Crystal record: La2InGe (P4/mmm)

La2InGe was modelled from La2InGa (P4/mmm) by replacing Ga by Ge.

The geometry is from r2SCAN (our DFT code, 500 eV cutoff) under symmetry constraints. Values from PBEsol (our DFT code) follow a separate relaxation.

Computing times, on virtual CPUs of a shared AMD EPYC server
Method | k-points | One run
r2SCAN (our DFT code) | 9×9×5 | 18 s on 1 CPU
r2SCAN (VASP) | 9×9×5 | not given
PBEsol (our DFT code) | 9×9×5 | 12 s on 1 CPU
v2-sregTM (VASP) | 9×9×5 | not given
r2SCAN+D3(BJ) (our DFT code) | 9×9×5 | 13 s on 1 CPU
HSE06 (our DFT code) | 7×7×4 | 45 s on 2 CPUs
One run is the wall time to compute the 4-atom cell from scratch, at fixed geometry with those k-points, plus any analysis of its bands, orbitals and charges, which differs between methods.

A machine-learned potential finds that this structure, once disturbed, distorts and gains at least 11 meV per atom. The plasma energy is the unscreened one, from the bands' slopes on the Fermi surface, which was sampled on a fine grid of its own, and not on the k-mesh. It is not the plasmon's energy, which is shifted by transitions between bands. Among metals that have been measured, Drude fits to optical data mostly come within 10% of such values for simple and noble metals. They are up to about 40% lower for transition metals and their compounds, and lower still for strongly correlated ones. The mean over directions is a root mean square. The product ρλ of resistivity and mean free path follows from the Fermi surface alone, which was sampled on a fine grid of its own, and not on the k-mesh. It assumes one mean free path λ for all electrons, and gives neither ρ nor λ by itself. The smaller it is, the less resistivity a thin film's or wire's surfaces add. As a guide to real films it is rough: among metals that have been measured, fits to resistivity against thickness match it for some, and are larger for most, at times tenfold. The mean over directions is a harmonic one.

Formation energy (eV/atom): r2SCAN gives −0.726, PBEsol gives −0.648
Volume per atom (Å³): r2SCAN gives 28.33, PBEsol gives 26.98
Drude plasma energy (mean over directions), in eV: r2SCAN gives 3.84, PBEsol gives 3.84
Resistivity times mean free path, ρλ (mean over directions), in 10⁻¹⁶ Ω m²: r2SCAN gives 18.3, PBEsol gives 17.7

It has no band gap in r2SCAN. It has none in HSE06 either. PBEsol+D3(BJ) in the program GPAW has no result, as it didn't converge within the allowed steps. The machine-learned potential PET-OMAD-S has no result, as it relaxes the parent to another structure.

At 0 K, PBEsol finds no imaginary vibration at the zone centre.

data_La2InGe
_symmetry_space_group_name_H-M 'P4/mmm'
_symmetry_Int_Tables_number 123
_cell_length_a 3.98
_cell_length_b 3.98
_cell_length_c 7.153
_cell_angle_alpha 90
_cell_angle_beta 90
_cell_angle_gamma 90
loop_
_atom_site_label
_atom_site_fract_x
_atom_site_fract_y
_atom_site_fract_z
Ge1 0.5 0.5 0.5
In1 0.5 0.5 0
La1 0 0 0.2824